Relaxed structures: Mg2ZrSnN4

In Mg2ZrSnN4, every Sn atom was replaced by Cr, Ge or Hf. Each began in the structure of Mg2ZrSnN4, and the atoms and the lattice relaxed within its symmetry.

Mg2ZrCrN4 (P2/m), spin-polarized, unstable to distortion according to a learned potential, relaxed in PBEsol (GPAW):
{"group": "P2/m", "cell": {"a": 5.245, "b": 3.086, "c": 5.333, "beta": 109.3}, "sites": [["Cr", "1g", 0.5, 0, 0.5], ["Mg", "1a", 0, 0, 0], ["Mg", "1e", 0.5, 0.5, 0], ["N", "2m", 0.2573, 0, 0.7386], ["N", "2n", 0.272, 0.5, 0.2725], ["Zr", "1f", 0, 0.5, 0.5]]}

Mg2ZrGeN4 (P2/m), unstable to distortion according to a learned potential, relaxed in PBEsol (GPAW):
{"group": "P2/m", "cell": {"a": 5.354, "b": 3.081, "c": 5.42, "beta": 109.99}, "sites": [["Ge", "1g", 0.5, 0, 0.5], ["Mg", "1a", 0, 0, 0], ["Mg", "1e", 0.5, 0.5, 0], ["N", "2m", 0.2475, 0, 0.7438], ["N", "2n", 0.2762, 0.5, 0.2744], ["Zr", "1f", 0, 0.5, 0.5]]}

Mg2ZrHfN4 (P2/m), relaxed in r2SCAN (VASP):
{"group": "P2/m", "cell": {"a": 5.435, "b": 3.192, "c": 5.53, "beta": 109.83}, "sites": [["Hf", "1g", 0.5, 0, 0.5], ["Mg", "1a", 0, 0, 0], ["Mg", "1f", 0, 0.5, 0.5], ["N", "2m", 0.2619, 0, 0.7513], ["N", "2n", 0.2625, 0.5, 0.2567], ["Zr", "1e", 0.5, 0.5, 0]]}

Mg2ZrGeN4 (P2/m), held on the lattice of Mg2ZrSnN4, relaxed in r2SCAN (VASP):
{"group": "P2/m", "cell": {"a": 5.499, "b": 3.191, "c": 5.502, "beta": 109.94}, "sites": [["Ge", "1g", 0.5, 0, 0.5], ["Mg", "1a", 0, 0, 0], ["Mg", "1e", 0.5, 0.5, 0], ["N", "2m", 0.2442, 0, 0.7414], ["N", "2n", 0.2776, 0.5, 0.2768], ["Zr", "1f", 0, 0.5, 0.5]]}

Mg2ZrGeN4 (P2/m), held on the lattice of Mg2ZrSnN4, relaxed in PBEsol (GPAW):
{"group": "P2/m", "cell": {"a": 5.482, "b": 3.18, "c": 5.494, "beta": 109.98}, "sites": [["Ge", "1g", 0.5, 0, 0.5], ["Mg", "1a", 0, 0, 0], ["Mg", "1e", 0.5, 0.5, 0], ["N", "2m", 0.2433, 0, 0.7399], ["N", "2n", 0.2772, 0.5, 0.2776], ["Zr", "1f", 0, 0.5, 0.5]]}
